Relaxed structures: Ba4Ta2O9

In Ba4Ta2O9, one Ba atom in 8 (site 2 of 3) was replaced by Na or Hf. All runs used one cell of 30 atoms, in which the atoms and the lattice relaxed.

Na substituting for Ba (site 2 of 3) in Ba4Ta2O9 (P63/m), 1 in 8, spin-polarized, relaxed in r2SCAN (VASP):
{"group": "P-3", "cell": {"a": 6.076, "c": 15.735}, "sites": [["Ba", "1b", 0, 0, 0.5], ["Ba", "2c", 0, 0, 0.2267], ["Ba", "2d", "1/3", "2/3", 0.0814], ["Ba", "2d", "1/3", "2/3", 0.3528], ["Na", "1a", 0, 0, 0], ["O", "6g", 0.0474, 0.5712, 0.7634], ["O", "6g", 0.1071, 0.3542, 0.6145], ["O", "6g", 0.1233, 0.3564, 0.9147], ["Ta", "2d", "1/3", "2/3", 0.6668], ["Ta", "2d", "1/3", "2/3", 0.8576]]}

Na substituting for Ba (site 2 of 3) in Ba4Ta2O9 (P63/m), 1 in 8, spin-polarized, relaxed in PBEsol (VASP):
{"group": "P-3", "cell": {"a": 6.04, "c": 15.627}, "sites": [["Ba", "1b", 0, 0, 0.5], ["Ba", "2c", 0, 0, 0.2269], ["Ba", "2d", "1/3", "2/3", 0.081], ["Ba", "2d", "1/3", "2/3", 0.3515], ["Na", "1a", 0, 0, 0], ["O", "6g", 0.0473, 0.5777, 0.7629], ["O", "6g", 0.1009, 0.3534, 0.6137], ["O", "6g", 0.1154, 0.3558, 0.9144], ["Ta", "2d", "1/3", "2/3", 0.6662], ["Ta", "2d", "1/3", "2/3", 0.8569]]}

Hf substituting for Ba (site 2 of 3) in Ba4Ta2O9 (P63/m), 1 in 8, spin-polarized, relaxed in r2SCAN (VASP):
{"group": "P-3", "cell": {"a": 5.993, "c": 15.541}, "sites": [["Ba", "1b", 0, 0, 0.5], ["Ba", "2c", 0, 0, 0.2361], ["Ba", "2d", "1/3", "2/3", 0.0898], ["Ba", "2d", "1/3", "2/3", 0.3514], ["Hf", "1a", 0, 0, 0], ["O", "6g", 0.0293, 0.5401, 0.7734], ["O", "6g", 0.1234, 0.347, 0.6214], ["O", "6g", 0.1555, 0.3367, 0.9256], ["Ta", "2d", "1/3", "2/3", 0.6771], ["Ta", "2d", "1/3", "2/3", 0.8597]]}

Hf substituting for Ba (site 2 of 3) in Ba4Ta2O9 (P63/m), 1 in 8, spin-polarized, relaxed in PBEsol (VASP):
{"group": "P-3", "cell": {"a": 5.952, "c": 15.47}, "sites": [["Ba", "1b", 0, 0, 0.5], ["Ba", "2c", 0, 0, 0.2364], ["Ba", "2d", "1/3", "2/3", 0.0898], ["Ba", "2d", "1/3", "2/3", 0.35], ["Hf", "1a", 0, 0, 0], ["O", "6g", 0.0287, 0.5437, 0.7727], ["O", "6g", 0.1172, 0.3452, 0.6209], ["O", "6g", 0.1526, 0.337, 0.9255], ["Ta", "2d", "1/3", "2/3", 0.6763], ["Ta", "2d", "1/3", "2/3", 0.8597]]}
